Relaxed structures: In2GaAlO6

In In2GaAlO6, one Al atom in 4 was replaced by Zn, Zr or Hg. All runs used one cell of 40 atoms, in which the atoms and the lattice relaxed.

Zn substituting for Al in In2GaAlO6 (R3), 1 in 4, spin-polarized, relaxed in PBE (Quantum ESPRESSO):
{"group": "R3", "cell": {"a": 10.6, "c": 14.018}, "sites": [["Al", "9b", 0.1668, 0.3336, 0.4826], ["Ga", "3a", 0, 0, 0.3576], ["Ga", "9b", 0.0043, 0.502, 0.3574], ["In", "3a", 0, 0, 0.6415], ["In", "3a", 0, 0, 0.8569], ["In", "9b", 0.0006, 0.5003, 0.8576], ["In", "9b", 0.0015, 0.5025, 0.6427], ["O", "9b", 0.0003, 0.1418, 0.2541], ["O", "9b", 0.0012, 0.33, 0.4184], ["O", "9b", 0.003, 0.8302, 0.4181], ["O", "9b", 0.0054, 0.8264, 0.081], ["O", "9b", 0.03, 0.195, 0.5806], ["O", "9b", 0.0304, 0.6956, 0.5784], ["O", "9b", 0.165, 0.4703, 0.5805], ["O", "9b", 0.1675, 0.1588, 0.7493], ["Zn", "3a", 0, 0, 0.1415]]}

Zr substituting for Al in In2GaAlO6 (R3), 1 in 4, relaxed in PBE (Quantum ESPRESSO):
{"group": "R3", "cell": {"a": 10.695, "c": 14.096}, "sites": [["Al", "9b", 0.1677, 0.8315, 0.4822], ["Ga", "3a", 0, 0, 0.3653], ["Ga", "9b", 0.0073, 0.5025, 0.3554], ["In", "3a", 0, 0, 0.6448], ["In", "3a", 0, 0, 0.8584], ["In", "9b", 0.1674, 0.3354, 0.975], ["In", "9b", 0.1715, 0.3435, 0.1934], ["O", "9b", 0.0012, 0.3289, 0.4181], ["O", "9b", 0.0017, 0.8288, 0.4178], ["O", "9b", 0.0022, 0.8268, 0.0804], ["O", "9b", 0.0058, 0.1447, 0.2518], ["O", "9b", 0.0304, 0.6928, 0.5782], ["O", "9b", 0.0354, 0.1948, 0.5804], ["O", "9b", 0.1642, 0.4699, 0.581], ["O", "9b", 0.1682, 0.1593, 0.7492], ["Zr", "3a", 0, 0, 0.1423]]}

Hg substituting for Al in In2GaAlO6 (R3), 1 in 4, spin-polarized, relaxed in PBE (Quantum ESPRESSO):
{"group": "R3", "cell": {"a": 10.675, "c": 14.119}, "sites": [["Al", "9b", 0.1668, 0.8321, 0.4822], ["Ga", "3a", 0, 0, 0.3609], ["Ga", "9b", 0.009, 0.5031, 0.3555], ["Hg", "3a", 0, 0, 0.1344], ["In", "3a", 0, 0, 0.6428], ["In", "3a", 0, 0, 0.8572], ["In", "9b", 0.1645, 0.8304, 0.9734], ["In", "9b", 0.1694, 0.3393, 0.1901], ["O", "9b", 0.0012, 0.3312, 0.42], ["O", "9b", 0.0036, 0.8321, 0.4192], ["O", "9b", 0.0059, 0.8094, 0.0787], ["O", "9b", 0.0085, 0.1506, 0.2596], ["O", "9b", 0.0301, 0.6955, 0.5765], ["O", "9b", 0.0321, 0.1949, 0.5814], ["O", "9b", 0.1659, 0.4712, 0.5823], ["O", "9b", 0.1663, 0.156, 0.7492]]}
